Mn5Fe3N2 (I4/mmm)

This crystal was derived from Mn4N (Pm-3m) by replacing 37.5% of the Mn by Fe in an ordered pattern.

Structure relaxed by r2SCAN in our DFT code. Relaxed separately: the hybrid HSE06 (our DFT code) and the machine-learned potential MACE-MPA-0.

Computing times, on virtual CPUs of a shared AMD EPYC server
Method | k-points | One run
r2SCAN (our DFT code) | 9×9×9 | 2.5 min on 1 CPU
MS-B86bl (VASP) | 9×9×9 | not given
r2SCAN (our DFT code, second run) | 9×9×9 | 90 s on 1 CPU
HSE06 (our DFT code) | 9×9×9 | 2.1 min on 16 CPUs
HSE06 (VASP) | 5×5×5 | not given
MACE-MPA-0 | n/a | under 1 s on 1 CPU
PBEsol+DMFT (w2dynamics) | 10×10×10 | not given
One run is the wall time to compute the 10-atom cell from scratch, at fixed geometry with those k-points, plus any analysis of its bands, orbitals and charges, which differs between methods. DMFT's k-points and times are for primitive cells, which can have fewer atoms, and one run covers its bands and all the iterations of its loop.

r2SCAN tends to overstate a metal's moments. The formation energy's elemental references include antiferromagnetic fcc Mn. HSE06 tends to make a metal's bands too wide and its moments too large, so a GGA is often nearer to measurement. The density of states is a broadened average over interpolated bands, and can be 20% or more from the value at the Fermi level itself. The spins were started parallel, and another order may lie lower.

data_Mn5Fe3N2
_symmetry_space_group_name_H-M 'I4/mmm'
_symmetry_Int_Tables_number 139
_cell_length_a 5.524
_cell_length_b 5.524
_cell_length_c 7.78
_cell_angle_alpha 90
_cell_angle_beta 90
_cell_angle_gamma 90
loop_
_atom_site_label
_atom_site_fract_x
_atom_site_fract_y
_atom_site_fract_z
N1 0 0 0.2499
Fe1 0 0.5 0
Mn1 0.25 0.25 0.25
Mn2 0 0 0
Fe2 0 0 0.5

Property | Method and value
Formation energy (eV/atom) | r2SCAN gives −0.228, HSE06 gives −0.105, MACE-MPA-0 gives −0.153
Spin moment per atom (μB) | r2SCAN gives 2.52, HSE06 gives 2.73
Volume per atom (Å³) | r2SCAN gives 11.87, HSE06 gives 12.56, MACE-MPA-0 gives 10.37
Bulk modulus (GPa) | MACE-MPA-0 gives 156
Density of states within 0.4 eV of E_F (states/eV per atom) | r2SCAN gives 0.48, HSE06 gives 0.20

It has no band gap in r2SCAN, and the states at the Fermi level are mainly Mn d and Fe d. It has none in HSE06 either. Local-orbital LDA in the program CP2K disagrees on the density of states within 0.4 eV of E_F, giving 0.92 states/eV per atom. Dynamical mean-field theory (PBEsol+DMFT in w2dynamics; U = 7.2 eV and J = 0.82 eV on Fe d; U = 6.8 eV and J = 0.76 eV on Mn d; a static U of 6 eV on N p) describes the paramagnet at 600 K. Such results depend on U and J, and some true Mott insulators stay metals. The paramagnet is a bad metal, in which d electrons of Mn scatter too strongly to form quasiparticles, so it has no mass enhancement. It has unscreened d moments of up to 3.1 μB.

At 0 K, r2SCAN finds no imaginary vibration at the zone centre. Its r2SCAN energy of mixing from Mn4N and Fe4N in the Pm-3m structure is −82 meV/atom.